Relaxed structures: MgCdSTe

One point defect at a time was put into MgCdSTe: S vacancy; Cd vacancy; S-on-Te antisite. The perfect cell has 32 atoms. Its lattice was held, and the atoms relaxed.

MgCdSTe (Pmm2), relaxed in HSE06 (our DFT code):
{"group": "Pmm2", "cell": {"a": 4.35, "b": 4.369, "c": 6.079}, "sites": [["Cd", "1a", 0, 0, 0.9696], ["Mg", "1d", 0.5, 0.5, 0.5357], ["S", "1b", 0, 0.5, 0.7374], ["Te", "1c", 0.5, 0, 0.2572]]}

MgCdSTe (Pmm2), relaxed in vdW-DF2 (VASP):
{"group": "Pmm2", "cell": {"a": 4.432, "b": 4.502, "c": 6.251}, "sites": [["Cd", "1a", 0, 0, 0.9703], ["Mg", "1d", 0.5, 0.5, 0.5349], ["S", "1b", 0, 0.5, 0.731], ["Te", "1c", 0.5, 0, 0.2638]]}

MgCdSTe (Pmm2), relaxed in r2SCAN+D3(BJ)-ATM (our DFT code):
{"group": "Pmm2", "cell": {"a": 4.337, "b": 4.356, "c": 6.024}, "sites": [["Cd", "1a", 0, 0, 0.9688], ["Mg", "1d", 0.5, 0.5, 0.5366], ["S", "1b", 0, 0.5, 0.7369], ["Te", "1c", 0.5, 0, 0.2576]]}

MgCdSTe (Pmm2), relaxed in LDA (CP2K):
{"group": "Pmm2", "cell": {"a": 4.319, "b": 4.338, "c": 5.974}, "sites": [["Cd", "1a", 0, 0, 0.0303], ["Mg", "1d", 0.5, 0.5, 0.4644], ["S", "1c", 0.5, 0, 0.2598], ["Te", "1b", 0, 0.5, 0.7456]]}

A neutral S vacancy in MgCdSTe (Pmm2), 32-atom cell, relaxed in HSE06 (our DFT code):
{"group": "Fmm2", "cell": {"a": 17.4, "b": 17.478, "c": 12.159}, "sites": [["Cd", "8c", 0, 0.0858, 0.408], ["Cd", "8c", 0, 0.128, 0.8927], ["Cd", "16e", 0.2488, 0.1285, 0.3846], ["Mg", "8d", 0.1223, 0, 0.1096], ["Mg", "8d", 0.1485, 0, 0.6177], ["Mg", "16e", 0.1213, 0.2474, 0.1034], ["S", "4a", 0, 0, 0.0032], ["S", "8b", 0.25, 0.25, 0.0074], ["S", "8c", 0, 0.2444, 0.4992], ["S", "8d", 0.2419, 0, 0.9974], ["Te", "16e", 0.1192, 0.1243, 0.2511], ["Te", "16e", 0.1236, 0.1267, 0.7426]]}

A neutral S vacancy in MgCdSTe (Pmm2), 32-atom cell, relaxed in PBEsol (our DFT code):
{"group": "Fmm2", "cell": {"a": 17.331, "b": 17.374, "c": 12.015}, "sites": [["Cd", "8d", 0.0878, 0, 0.3365], ["Cd", "8d", 0.1282, 0, 0.8581], ["Cd", "16e", 0.1274, 0.2493, 0.3657], ["Mg", "8c", 0, 0.1232, 0.6398], ["Mg", "8c", 0, 0.1382, 0.1445], ["Mg", "16e", 0.2475, 0.1215, 0.6464], ["S", "4a", 0, 0, 0.7466], ["S", "8b", 0.25, 0.25, 0.2434], ["S", "8c", 0, 0.2437, 0.7519], ["S", "8d", 0.2428, 0, 0.2518], ["Te", "16e", 0.1242, 0.1179, 0.495], ["Te", "16e", 0.1255, 0.1235, 0.0073]]}

A neutral S vacancy in MgCdSTe (Pmm2), 32-atom cell, relaxed in r2SCAN (our DFT code):
{"group": "Fmm2", "cell": {"a": 17.408, "b": 17.502, "c": 12.12}, "sites": [["Cd", "8c", 0, 0.085, 0.4101], ["Cd", "8c", 0, 0.1281, 0.8929], ["Cd", "16e", 0.249, 0.1283, 0.3845], ["Mg", "8d", 0.1224, 0, 0.1099], ["Mg", "8d", 0.1465, 0, 0.6148], ["Mg", "16e", 0.1213, 0.2474, 0.1034], ["S", "4a", 0, 0, 0.0035], ["S", "8b", 0.25, 0.25, 0.0076], ["S", "8c", 0, 0.244, 0.4989], ["S", "8d", 0.242, 0, 0.9975], ["Te", "16e", 0.1187, 0.1244, 0.2518], ["Te", "16e", 0.1234, 0.1263, 0.742]]}

A neutral S vacancy in MgCdSTe (Pmm2), 32-atom cell, relaxed in vdW-DF2 (VASP):
{"group": "Fmm2", "cell": {"a": 17.726, "b": 18.008, "c": 12.502}, "sites": [["Cd", "8c", 0, 0.0829, 0.4107], ["Cd", "8c", 0, 0.1271, 0.8924], ["Cd", "16e", 0.2483, 0.1299, 0.383], ["Mg", "8d", 0.1212, 0, 0.1092], ["Mg", "8d", 0.1606, 0, 0.6286], ["Mg", "16e", 0.1212, 0.2469, 0.1026], ["S", "4a", 0, 0, 0.0059], ["S", "8b", 0.25, 0.25, 0.0106], ["S", "8c", 0, 0.2464, 0.5017], ["S", "8d", 0.239, 0, 0.9987], ["Te", "16e", 0.1187, 0.1245, 0.247], ["Te", "16e", 0.1233, 0.1272, 0.7384]]}

A neutral S vacancy in MgCdSTe (Pmm2), 32-atom cell, relaxed in r2SCAN+D3(BJ)-ATM (our DFT code):
{"group": "Fmm2", "cell": {"a": 17.347, "b": 17.426, "c": 12.048}, "sites": [["Cd", "8c", 0, 0.0861, 0.4131], ["Cd", "8c", 0, 0.1282, 0.8926], ["Cd", "16e", 0.2492, 0.128, 0.3844], ["Mg", "8d", 0.1228, 0, 0.1102], ["Mg", "8d", 0.1422, 0, 0.6099], ["Mg", "16e", 0.1214, 0.2474, 0.1037], ["S", "4a", 0, 0, 0.0039], ["S", "8b", 0.25, 0.25, 0.0077], ["S", "8c", 0, 0.2433, 0.4988], ["S", "8d", 0.2427, 0, 0.9982], ["Te", "16e", 0.1182, 0.1244, 0.2527], ["Te", "16e", 0.1233, 0.1258, 0.7413]]}

A neutral S vacancy in MgCdSTe (Pmm2), 32-atom cell, relaxed in LDA (CP2K):
{"group": "Fmm2", "cell": {"a": 17.276, "b": 17.353, "c": 11.947}, "sites": [["Cd", "8d", 0.0879, 0, 0.3354], ["Cd", "8d", 0.1283, 0, 0.8582], ["Cd", "16e", 0.1272, 0.2493, 0.3657], ["Mg", "8c", 0, 0.1247, 0.6395], ["Mg", "8c", 0, 0.1332, 0.149], ["Mg", "16e", 0.248, 0.1213, 0.6444], ["S", "4a", 0, 0, 0.7463], ["S", "8b", 0.25, 0.25, 0.2439], ["S", "8c", 0, 0.2454, 0.7525], ["S", "8d", 0.2416, 0, 0.2529], ["Te", "16e", 0.1239, 0.1176, 0.4944], ["Te", "16e", 0.1245, 0.1235, 0.0072]]}

A neutral Cd vacancy in MgCdSTe (Pmm2), 32-atom cell, relaxed in HSE06 (our DFT code):
{"group": "Fmm2", "cell": {"a": 17.4, "b": 17.478, "c": 12.159}, "sites": [["Cd", "4a", 0, 0, 0.5018], ["Cd", "8b", 0.25, 0.25, 0.0147], ["Cd", "8c", 0, 0.243, 0.0151], ["Cd", "8d", 0.2433, 0, 0.534], ["Mg", "16e", 0.1171, 0.1235, 0.7291], ["Mg", "16e", 0.1213, 0.1284, 0.2312], ["S", "8c", 0, 0.1253, 0.6156], ["S", "8c", 0, 0.1281, 0.1356], ["S", "16e", 0.2483, 0.1252, 0.6367], ["Te", "8d", 0.0805, 0, 0.872], ["Te", "8d", 0.1339, 0, 0.3682], ["Te", "16e", 0.1258, 0.2465, 0.8712]]}

A neutral Cd vacancy in MgCdSTe (Pmm2), 32-atom cell, relaxed in PBEsol (our DFT code):
{"group": "Fmm2", "cell": {"a": 17.331, "b": 17.374, "c": 12.015}, "sites": [["Cd", "4a", 0, 0, 0.4986], ["Cd", "8b", 0.25, 0.25, 0.4846], ["Cd", "8c", 0, 0.2482, 0.4699], ["Cd", "8d", 0.2438, 0, 0.9842], ["Mg", "16e", 0.1218, 0.1178, 0.2702], ["Mg", "16e", 0.1284, 0.1209, 0.7706], ["S", "8d", 0.1247, 0, 0.3839], ["S", "8d", 0.1255, 0, 0.8691], ["S", "16e", 0.125, 0.2487, 0.3641], ["Te", "8c", 0, 0.0817, 0.1202], ["Te", "8c", 0, 0.1342, 0.6311], ["Te", "16e", 0.2466, 0.1257, 0.1279]]}

A neutral Cd vacancy in MgCdSTe (Pmm2), 32-atom cell, relaxed in r2SCAN (our DFT code):
{"group": "Fmm2", "cell": {"a": 17.408, "b": 17.502, "c": 12.12}, "sites": [["Cd", "4a", 0, 0, 0.502], ["Cd", "8b", 0.25, 0.25, 0.0153], ["Cd", "8c", 0, 0.2429, 0.0157], ["Cd", "8d", 0.2484, 0, 0.5305], ["Mg", "16e", 0.1177, 0.123, 0.7289], ["Mg", "16e", 0.1214, 0.1282, 0.2311], ["S", "8c", 0, 0.1252, 0.6162], ["S", "8c", 0, 0.1271, 0.1352], ["S", "16e", 0.2487, 0.1248, 0.6362], ["Te", "8d", 0.0818, 0, 0.875], ["Te", "8d", 0.1346, 0, 0.3688], ["Te", "16e", 0.1258, 0.2464, 0.8711]]}

A neutral Cd vacancy in MgCdSTe (Pmm2), 32-atom cell, relaxed in vdW-DF2 (VASP):
{"group": "Fmm2", "cell": {"a": 17.726, "b": 18.008, "c": 12.502}, "sites": [["Cd", "4a", 0, 0, 0.5037], ["Cd", "8b", 0.25, 0.25, 0.0133], ["Cd", "8c", 0, 0.2417, 0.0168], ["Cd", "8d", 0.2474, 0, 0.0267], ["Mg", "16e", 0.1186, 0.1228, 0.7298], ["Mg", "16e", 0.1213, 0.1276, 0.2314], ["S", "8c", 0, 0.1252, 0.137], ["S", "8c", 0, 0.1255, 0.6213], ["S", "16e", 0.249, 0.1244, 0.6387], ["Te", "8d", 0.085, 0, 0.8738], ["Te", "8d", 0.1347, 0, 0.3665], ["Te", "16e", 0.125, 0.2468, 0.8676]]}

A neutral Cd vacancy in MgCdSTe (Pmm2), 32-atom cell, relaxed in r2SCAN+D3(BJ)-ATM (our DFT code):
{"group": "Fmm2", "cell": {"a": 17.347, "b": 17.426, "c": 12.048}, "sites": [["Cd", "4a", 0, 0, 0.5015], ["Cd", "8b", 0.25, 0.25, 0.0158], ["Cd", "8c", 0, 0.2426, 0.0163], ["Cd", "8d", 0.2476, 0, 0.0281], ["Mg", "16e", 0.1182, 0.1226, 0.7289], ["Mg", "16e", 0.1213, 0.1279, 0.2311], ["S", "8c", 0, 0.1251, 0.6167], ["S", "8c", 0, 0.1255, 0.1343], ["S", "16e", 0.249, 0.1245, 0.6361], ["Te", "8d", 0.0823, 0, 0.8772], ["Te", "8d", 0.1355, 0, 0.3693], ["Te", "16e", 0.1257, 0.2464, 0.8709]]}

A neutral Cd vacancy in MgCdSTe (Pmm2), 32-atom cell, relaxed in LDA (CP2K):
{"group": "Fmm2", "cell": {"a": 17.276, "b": 17.353, "c": 11.947}, "sites": [["Cd", "4a", 0, 0, 0.498], ["Cd", "8b", 0.25, 0.25, 0.485], ["Cd", "8c", 0, 0.2472, 0.9728], ["Cd", "8d", 0.2438, 0, 0.983], ["Mg", "16e", 0.1212, 0.1182, 0.2678], ["Mg", "16e", 0.1274, 0.1199, 0.771], ["S", "8d", 0.122, 0, 0.8748], ["S", "8d", 0.1245, 0, 0.3828], ["S", "16e", 0.1248, 0.2493, 0.3652], ["Te", "8c", 0, 0.0836, 0.116], ["Te", "8c", 0, 0.1346, 0.6303], ["Te", "16e", 0.2474, 0.1253, 0.128]]}

A neutral S-on-Te antisite in MgCdSTe (Pmm2), 32-atom cell, relaxed in HSE06 (our DFT code):
{"group": "Fmm2", "cell": {"a": 17.4, "b": 17.478, "c": 12.159}, "sites": [["Cd", "8d", 0.1164, 0, 0.878], ["Cd", "8d", 0.126, 0, 0.3906], ["Cd", "16e", 0.1238, 0.2478, 0.3919], ["Mg", "8c", 0, 0.1138, 0.6209], ["Mg", "8c", 0, 0.1261, 0.1068], ["Mg", "16e", 0.2486, 0.1244, 0.1053], ["S", "4a", 0, 0, 0.7446], ["S", "16e", 0.1232, 0.1233, 0.0018], ["S", "16e", 0.1234, 0.1231, 0.5106], ["Te", "4a", 0, 0, 0.2466], ["Te", "8b", 0.25, 0.25, 0.2469], ["Te", "8c", 0, 0.2473, 0.7457], ["Te", "8d", 0.2481, 0, 0.7464]]}

A neutral S-on-Te antisite in MgCdSTe (Pmm2), 32-atom cell, relaxed in PBEsol (our DFT code):
{"group": "Fmm2", "cell": {"a": 17.331, "b": 17.374, "c": 12.015}, "sites": [["Cd", "8c", 0, 0.1162, 0.8722], ["Cd", "8c", 0, 0.1261, 0.3591], ["Cd", "16e", 0.2477, 0.1238, 0.3579], ["Mg", "8d", 0.1137, 0, 0.1295], ["Mg", "8d", 0.1261, 0, 0.6441], ["Mg", "16e", 0.1244, 0.2485, 0.6458], ["S", "4a", 0, 0, 0.0036], ["S", "16e", 0.1232, 0.1232, 0.7492], ["S", "16e", 0.1233, 0.1233, 0.2397], ["Te", "4a", 0, 0, 0.5019], ["Te", "8b", 0.25, 0.25, 0.0016], ["Te", "8c", 0, 0.2481, 0.0023], ["Te", "8d", 0.2473, 0, 0.0031]]}

A neutral S-on-Te antisite in MgCdSTe (Pmm2), 32-atom cell, relaxed in r2SCAN (our DFT code):
{"group": "Fmm2", "cell": {"a": 17.408, "b": 17.502, "c": 12.12}, "sites": [["Cd", "8d", 0.1161, 0, 0.8782], ["Cd", "8d", 0.1261, 0, 0.3907], ["Cd", "16e", 0.1238, 0.2477, 0.3922], ["Mg", "8c", 0, 0.1137, 0.6206], ["Mg", "8c", 0, 0.1262, 0.1067], ["Mg", "16e", 0.2486, 0.1244, 0.1051], ["S", "4a", 0, 0, 0.7442], ["S", "16e", 0.1232, 0.1233, 0.0018], ["S", "16e", 0.1234, 0.1231, 0.5107], ["Te", "4a", 0, 0, 0.2465], ["Te", "8b", 0.25, 0.25, 0.2469], ["Te", "8c", 0, 0.2471, 0.7456], ["Te", "8d", 0.2479, 0, 0.7464]]}

A neutral S-on-Te antisite in MgCdSTe (Pmm2), 32-atom cell, relaxed in vdW-DF2 (VASP):
{"group": "Fmm2", "cell": {"a": 17.726, "b": 18.008, "c": 12.502}, "sites": [["Cd", "8d", 0.117, 0, 0.8779], ["Cd", "8d", 0.1257, 0, 0.3907], ["Cd", "16e", 0.1236, 0.2476, 0.3914], ["Mg", "8c", 0, 0.1132, 0.6212], ["Mg", "8c", 0, 0.1261, 0.1069], ["Mg", "16e", 0.2489, 0.1244, 0.1058], ["S", "4a", 0, 0, 0.7399], ["S", "16e", 0.1233, 0.1234, 0.0053], ["S", "16e", 0.1235, 0.1229, 0.5139], ["Te", "4a", 0, 0, 0.2432], ["Te", "8b", 0.25, 0.25, 0.2436], ["Te", "8c", 0, 0.2469, 0.7422], ["Te", "8d", 0.2483, 0, 0.7432]]}

A neutral S-on-Te antisite in MgCdSTe (Pmm2), 32-atom cell, relaxed in r2SCAN+D3(BJ)-ATM (our DFT code):
{"group": "Fmm2", "cell": {"a": 17.347, "b": 17.426, "c": 12.048}, "sites": [["Cd", "8d", 0.116, 0, 0.8783], ["Cd", "8d", 0.1261, 0, 0.3907], ["Cd", "16e", 0.1238, 0.2477, 0.3924], ["Mg", "8c", 0, 0.1137, 0.6204], ["Mg", "8c", 0, 0.1262, 0.1066], ["Mg", "16e", 0.2486, 0.1244, 0.1048], ["S", "4a", 0, 0, 0.7442], ["S", "16e", 0.1232, 0.1233, 0.0018], ["S", "16e", 0.1233, 0.1231, 0.511], ["Te", "4a", 0, 0, 0.2464], ["Te", "8b", 0.25, 0.25, 0.2468], ["Te", "8c", 0, 0.247, 0.7454], ["Te", "8d", 0.2479, 0, 0.7464]]}

A neutral S-on-Te antisite in MgCdSTe (Pmm2), 32-atom cell, relaxed in LDA (CP2K):
{"group": "Fmm2", "cell": {"a": 17.276, "b": 17.353, "c": 11.947}, "sites": [["Cd", "8c", 0, 0.1161, 0.873], ["Cd", "8c", 0, 0.1257, 0.3589], ["Cd", "16e", 0.2476, 0.1239, 0.3578], ["Mg", "8d", 0.1147, 0, 0.1287], ["Mg", "8d", 0.1263, 0, 0.6444], ["Mg", "16e", 0.1245, 0.2481, 0.6447], ["S", "4a", 0, 0, 0.0037], ["S", "16e", 0.1232, 0.1232, 0.7505], ["S", "16e", 0.1233, 0.1235, 0.2401], ["Te", "4a", 0, 0, 0.5024], ["Te", "8b", 0.25, 0.25, 0.0013], ["Te", "8c", 0, 0.2484, 0.002], ["Te", "8d", 0.2479, 0, 0.0026]]}
